Computed properties of Mn2Fe3Co2Pt (C2/m)

The starting structure is that of Fe5Co3 (Im-3m), with 1/3 of the Co replaced by Pt and 2/5 of the Fe replaced by Mn in one ordered arrangement.

VASP relaxed the cell in PBEsol, with PBE PAW potentials (Mn_pv, Fe, Co, Pt), a 500 eV cutoff, Gaussian smearing of 0.1 eV. That geometry also served for r2SCAN (Quantum ESPRESSO). A copy was also relaxed with the machine-learned potential PET-OMat-S.

Computing times, on virtual CPUs of a shared AMD EPYC server
Method | k-points | One run
PBEsol (VASP) | 9×9×9 | not given
r2SCAN (Quantum ESPRESSO) | 9×9×9 | 67 min on 16 CPUs
PET-OMat-S | n/a | under 1 s on 1 CPU
PBEsol+DMFT (w2dynamics) | 8×8×8 | not given
One run is the wall time to compute the 8-atom cell from scratch, at fixed geometry with those k-points, plus any analysis of its bands, orbitals and charges, which differs between methods. DMFT's k-points and times are for primitive cells, which can have fewer atoms, and one run covers its bands and all the iterations of its loop.

The formation energy's elemental references include antiferromagnetic fcc Mn. The spins were started parallel, and another order may lie lower.

Property | PBEsol | PET-OMat-S | r2SCAN
Formation energy (eV/atom) | 0.018 | −0.047 | n/a
Spin moment per atom (μB) | 2.20 | n/a | 2.47
Volume per atom (Å³) | 11.95 | 12.56 | n/a
Bulk modulus (GPa) | n/a | 152 | n/a

It has no band gap in PBEsol, and the states at the Fermi level are mainly Fe d and Mn d. Dynamical mean-field theory (PBEsol+DMFT in w2dynamics; U = 7.3 eV and J = 0.88 eV on Co d; U = 6.6 eV and J = 0.82 eV on Fe d; U = 6 eV and J = 0.76 eV on Mn d) describes the paramagnet at 600 K. Such results depend on U and J. The paramagnet is a bad metal, in which d electrons of Mn and Fe scatter too strongly to form quasiparticles, so it has no mass enhancement. It has unscreened d moments of up to 3.4 μB.

At 0 K, PET-OMat-S finds no imaginary vibration in a supercell of 64 atoms.

The crystal is monoclinic (C2/m). Its primitive cell in extended XYZ format, in Å:
8
Lattice="-2.8764 -2.8729 -2.8848 -2.8764 2.8729 -2.8848 5.7691 0 -0.0001" pbc="T T T"
Mn 1.446 1.436 -1.442
Mn 1.446 -1.436 -1.442
Fe 0 0 0
Fe -1.438 1.436 -1.442
Fe -1.438 -1.436 -1.442
Co -2.876 0 -2.885
Co 0.008 0 -2.885
Pt 2.885 0 0